Relaxed structures: VIr3

In VIr3, a fraction x of the V atoms was replaced by Sc. Every composition used one cell of 16 atoms with 4 of these sites, and the atoms and the lattice relaxed.

VIr3 (Pm-3m), relaxed in r2SCAN (VASP):
{"group": "Pm-3m", "cell": {"a": 3.816}, "sites": [["Ir", "3c", 0, 0.5, 0.5], ["V", "1a", 0, 0, 0]]}

VIr3 (Pm-3m), relaxed in SOGGA (VASP):
{"group": "Pm-3m", "cell": {"a": 3.785}, "sites": [["Ir", "3c", 0, 0.5, 0.5], ["V", "1a", 0, 0, 0]]}

ScV3Ir12 (Im-3m), relaxed in PBEsol (GPAW):
{"group": "Im-3m", "cell": {"a": 7.64}, "sites": [["Ir", "24h", 0, 0.2545, 0.2545], ["Sc", "2a", 0, 0, 0], ["V", "6b", 0, 0, 0.5]]}

ScV3Ir12 (Im-3m), relaxed in SOGGA (VASP):
{"group": "Im-3m", "cell": {"a": 7.621}, "sites": [["Ir", "24h", 0, 0.2545, 0.2545], ["Sc", "2a", 0, 0, 0], ["V", "6b", 0, 0, 0.5]]}

ScVIr6 (P4/mmm), relaxed in PBEsol (GPAW):
{"group": "P4/mmm", "cell": {"a": 5.453, "c": 3.822}, "sites": [["Ir", "2f", 0, 0.5, 0], ["Ir", "4k", 0.259, 0.259, 0.5], ["Sc", "1a", 0, 0, 0], ["V", "1c", 0.5, 0.5, 0]]}

ScVIr6 (P4/mmm), relaxed in SOGGA (VASP):
{"group": "P4/mmm", "cell": {"a": 5.441, "c": 3.813}, "sites": [["Ir", "2f", 0, 0.5, 0], ["Ir", "4k", 0.259, 0.259, 0.5], ["Sc", "1a", 0, 0, 0], ["V", "1c", 0.5, 0.5, 0]]}

Sc3VIr12 (Im-3m), relaxed in PBEsol (GPAW):
{"group": "Im-3m", "cell": {"a": 7.742}, "sites": [["Ir", "24h", 0, 0.245, 0.245], ["Sc", "6b", 0, 0, 0.5], ["V", "2a", 0, 0, 0]]}

Sc3VIr12 (Im-3m), relaxed in SOGGA (VASP):
{"group": "Im-3m", "cell": {"a": 7.725}, "sites": [["Ir", "24h", 0, 0.245, 0.245], ["Sc", "6b", 0, 0, 0.5], ["V", "2a", 0, 0, 0]]}

ScIr3 (Pm-3m), relaxed in r2SCAN (VASP):
{"group": "Pm-3m", "cell": {"a": 3.927}, "sites": [["Ir", "3c", 0, 0.5, 0.5], ["Sc", "1a", 0, 0, 0]]}

ScIr3 (Pm-3m), relaxed in SOGGA (VASP):
{"group": "Pm-3m", "cell": {"a": 3.887}, "sites": [["Ir", "3c", 0, 0.5, 0.5], ["Sc", "1a", 0, 0, 0]]}
